Relaxed structures: Ge3Si3N8

One point defect at a time was put into Ge3Si3N8: N vacancy (site 6 of 8); Si vacancy (site 2 of 3). The perfect cell has 28 atoms. Its lattice was held, and the atoms relaxed.

A neutral N vacancy (site 6 of 8) in Ge3Si3N8 (Pm), 28-atom cell, spin-polarized, relaxed in PBE (VASP):
27
Lattice="0 -6.029 0 7.8746 0 -0.0252 3.9154 3.0145 6.8398" pbc="T T T"
N 5.482 -3.014 0.128
N 5.452 0 0.129
Ge 5.358 -4.515 1.146
Ge 5.358 -1.514 1.146
Ge 2.116 -4.68 1.653
Ge 2.116 -1.349 1.653
N 1.312 -3.014 2.057
N 3.94 -4.501 2.289
N 3.94 -1.528 2.289
N 6.806 -4.53 2.355
N 6.806 -1.499 2.355
Si 7.65 -3.014 2.795
Si 6.879 0 3.211
Si 4.257 -1.546 3.964
Si 4.257 1.546 3.964
N 5.255 0 4.342
N 5.05 -3.014 4.529
N 7.847 -3.014 4.526
N 7.829 0 4.615
N 10.56 -1.49 4.7
N 10.56 1.49 4.7
Ge 9.596 -3.014 5.143
Ge 9.596 0 5.144
Si 6.456 -3.014 5.614
Si 6.494 0 5.766
N 6.384 -1.528 6.559
N 6.384 1.528 6.559

A neutral Si vacancy (site 2 of 3) in Ge3Si3N8 (Pm), 28-atom cell, spin-polarized, relaxed in PBE (VASP):
27
Lattice="0 -6.029 0 7.8746 0 -0.0252 3.9154 3.0145 6.8398" pbc="T T T"
N 5.447 -3.015 0.181
N 5.447 0 0.181
Ge 5.402 -4.522 1.209
Ge 5.397 -1.507 1.192
Ge 2.209 -1.507 1.547
Ge 2.2 -4.522 1.599
N 1.289 -3.007 2.067
N 1.289 -0.007 2.067
N 3.904 -4.522 2.281
N 3.916 -1.507 2.31
N 6.848 -1.507 2.329
N 6.848 -4.522 2.352
Si 7.601 -3.011 2.823
Si 7.601 -0.004 2.823
Si 4.13 -1.507 4.051
N 7.807 -3.006 4.54
N 7.807 -0.008 4.54
N 5.041 -2.822 4.636
N 5.041 -0.192 4.636
N 10.438 1.507 4.619
N 10.405 -1.507 4.672
Ge 9.551 -3.036 5.178
Ge 9.551 0.022 5.178
Si 6.433 -3.009 5.604
Si 6.433 -0.005 5.604
N 6.408 1.507 6.535
N 6.432 -1.507 6.587
